Relaxed structures: Li2CuO2

A uniaxial stress strained Li2CuO2 along [100]. Positive strain is tensile. The atoms and the rest of the lattice relaxed, so that the only stress is the imposed one.

Li2CuO2 (C2/c), relaxed in LDA (Quantum ESPRESSO) (doubtful):
{"group": "C2/c", "cell": {"a": 4.707, "b": 8.981, "c": 4.633, "beta": 101.68}, "sites": [["Cu", "4e", 0, 0.0684, 0.25], ["Li", "4e", 0, 0.2455, 0.75], ["Li", "4e", 0, 0.4626, 0.25], ["O", "8f", 0.247, 0.0985, 0.0008]]}

Li2CuO2 (C2/c), -0.5% uniaxial strain along [100], relaxed in LDA (Quantum ESPRESSO) (doubtful):
{"group": "C2/c", "cell": {"a": 4.684, "b": 8.985, "c": 4.639, "beta": 101.66}, "sites": [["Cu", "4e", 0, 0.0685, 0.25], ["Li", "4e", 0, 0.2456, 0.75], ["Li", "4e", 0, 0.4626, 0.25], ["O", "8f", 0.2472, 0.0986, 0.0004]]}

Li2CuO2 (C2/c), -1% uniaxial strain along [100], relaxed in LDA (Quantum ESPRESSO) (doubtful):
{"group": "C2/c", "cell": {"a": 4.661, "b": 8.995, "c": 4.647, "beta": 101.64}, "sites": [["Cu", "4e", 0, 0.4313, 0.25], ["Li", "4e", 0, 0.0373, 0.25], ["Li", "4e", 0, 0.2544, 0.75], ["O", "8f", 0.2474, 0.4012, 0]]}

Li2CuO2 (C2/c), -1.5% uniaxial strain along [100], relaxed in LDA (Quantum ESPRESSO) (doubtful):
{"group": "C2/c", "cell": {"a": 4.637, "b": 9.02, "c": 4.659, "beta": 101.6}, "sites": [["Cu", "4e", 0, 0.0687, 0.25], ["Li", "4e", 0, 0.2455, 0.75], ["Li", "4e", 0, 0.463, 0.25], ["O", "8f", 0.2475, 0.0989, 0.9997]]}

Li2CuO2 (C2/c), -1.5% uniaxial strain along [100], other dimensions held, relaxed in LDA (Quantum ESPRESSO) (doubtful):
{"group": "C2/c", "cell": {"a": 4.637, "b": 8.981, "c": 4.631, "beta": 101.49}, "sites": [["Cu", "4e", 0, 0.0694, 0.25], ["Li", "4e", 0, 0.2457, 0.75], ["Li", "4e", 0, 0.4628, 0.25], ["O", "8f", 0.248, 0.0991, 0.999]]}
